Relaxed structures: TaNi3Si5

In TaNi3Si5, every Ni atom was replaced by Co or Pd. Each began in the structure of TaNi3Si5, and the atoms and the lattice relaxed within its symmetry.

TaNi3Si5 (Imm2), relaxed in PBEsol (VASP):
{"group": "Imm2", "cell": {"a": 3.815, "b": 11.842, "c": 5.493}, "sites": [["Ni", "2b", 0, 0.5, 0.9824], ["Ni", "4d", 0, 0.1722, 0.0075], ["Si", "2a", 0, 0, 0.2404], ["Si", "4d", 0, 0.3314, 0.7565], ["Si", "4d", 0, 0.3336, 0.2498], ["Ta", "2a", 0, 0, 0.7497]]}

TaCo3Si5 (Imm2), relaxed in PBEsol (VASP):
{"group": "Imm2", "cell": {"a": 3.798, "b": 11.583, "c": 5.475}, "sites": [["Co", "2b", 0, 0.5, 0.9871], ["Co", "4d", 0, 0.1698, 0.0043], ["Si", "2a", 0, 0, 0.2407], ["Si", "4d", 0, 0.3301, 0.2544], ["Si", "4d", 0, 0.3326, 0.7542], ["Ta", "2a", 0, 0, 0.7462]]}

TaPd3Si5 (Imm2), relaxed in PBEsol (VASP):
{"group": "Imm2", "cell": {"a": 3.968, "b": 12.941, "c": 5.732}, "sites": [["Pd", "2b", 0, 0.5, 0.0212], ["Pd", "4d", 0, 0.1779, 0.993], ["Si", "2a", 0, 0, 0.776], ["Si", "4d", 0, 0.3336, 0.2349], ["Si", "4d", 0, 0.3427, 0.7569], ["Ta", "2a", 0, 0, 0.2333]]}

TaPd3Si5 (Imm2), held on the lattice of TaNi3Si5, relaxed in r2SCAN (VASP):
{"group": "Imm2", "cell": {"a": 3.824, "b": 11.835, "c": 5.502}, "sites": [["Pd", "2b", 0, 0.5, 0.0323], ["Pd", "4d", 0, 0.1791, 0.9854], ["Si", "2a", 0, 0, 0.7748], ["Si", "4d", 0, 0.3316, 0.2442], ["Si", "4d", 0, 0.3415, 0.7444], ["Ta", "2a", 0, 0, 0.245]]}

TaPd3Si5 (Imm2), held on the lattice of TaNi3Si5, relaxed in PBEsol (VASP):
{"group": "Imm2", "cell": {"a": 3.815, "b": 11.842, "c": 5.493}, "sites": [["Pd", "2b", 0, 0.5, 0.9682], ["Pd", "4d", 0, 0.1788, 0.0143], ["Si", "2a", 0, 0, 0.2246], ["Si", "4d", 0, 0.3316, 0.7563], ["Si", "4d", 0, 0.342, 0.2552], ["Ta", "2a", 0, 0, 0.7555]]}
